Relaxed structures: ScSb

In ScSb, every Sb atom was replaced by N or As. Each began in the structure of ScSb, and the atoms and the lattice relaxed within its symmetry.

ScAs (Fm-3m), held on the lattice of ScSb, relaxed in PBEsol:
{"group": "Fm-3m", "cell": {"a": 5.803}, "sites": [["As", "4b", 0, 0, 0.5], ["Sc", "4a", 0, 0, 0]]}

ScAs (Fm-3m), held on the lattice of ScSb, relaxed in r2SCAN:
{"group": "Fm-3m", "cell": {"a": 5.883}, "sites": [["As", "4b", 0, 0, 0.5], ["Sc", "4a", 0, 0, 0]]}
